Eu4PrGeSi2 (I4/mcm)

The starting structure is that of Pr5GeSi2 (I4/mcm), with the Pr on one of its sites replaced by Eu.

VASP relaxed the atoms and the lattice in PBE+U, with PBE PAW potentials (Si, Ge_d, Pr_3, Eu), a 520 eV cutoff, Gaussian smearing of 0.1 eV, U = 6 eV on Eu f and 5×5×5 k-points along the computed cell's own vectors. The spins are collinear and spin–orbit coupling is left out, so no moment has an orbital part. An atom's moment is the part within a sphere round it, so the atoms' moments needn't add up to the cell's. In a test, a search of spin orders like the one below ended with antiparallel spins for three in four known antiferromagnets, and with parallel ones for seven in eight ferromagnets.

Computing times, on virtual CPUs of a shared server
Method | k-points | Work | Runs | Total CPU time
PBE+U (VASP) | 5×5×5 | 1 cell of 16 atoms, relaxed | 10 | 77 h
A total includes any relaxation, mostly from another method's geometry, and further runs for band edges, spin states, other properties or references, whose cells and meshes can differ.

The 4f electrons of Pr are frozen in the core, as in Pr³⁺, so no computed moment includes theirs. By Hund's rules the free ion has 3.2 μB, from spin and orbit together, and a crystal's field can lower that. The PBE+U formation energy is against the pure elements, each relaxed by the same method, and has no fitted corrections. In a test on known compounds, such values lay typically 0.05 eV per atom from measured enthalpies, and over 0.18 in one case of ten. It doesn't show whether the crystal is stable against other compounds.

The crystal is tetragonal, I4/mcm (No. 140), with a = 7.919 Å, c = 15.290 Å. These and the sites are of the conventional cell, and the computed one has 16 atoms.

Element | Site | Position | Spin moment in PBE+U, without the 4f electrons of Pr (μB)
Si | 8h | 0.1113, 0.3887, 0 | −0.04
Ge | 4a | 0, 0, 1/4 | −0.08
Pr | 4c | 0, 0, 0 | 0.08
Eu | 16l | 0.3229, 0.1771, 0.1451 | 6.76

Property | Method and value
Net spin moment of the 16-atom cell, without the 4f electrons of Pr | PBE+U gives 57.99 μB
Formation energy | PBE+U gives −0.487 eV/atom
Volume | PBE+U gives 29.96 Å³ per atom

In PBE+U the state given has parallel spins, and no gap or one of under 0.1 eV. Its spins started with sizes of 7 μB on Eu. The crystal was first relaxed from a start with parallel spins, and two other patterns of signs were then tried at that geometry. The first state is the one given. The nearest other had antiparallel spins that don't cancel, with a net moment of 43.91 μB for this cell, and lay 7 meV per atom of Eu above it. So small a difference leaves the true order open. The relaxation kept the symmetry of the atoms and their starting spins. Any distortions of under 0.02 Å were then averaged out.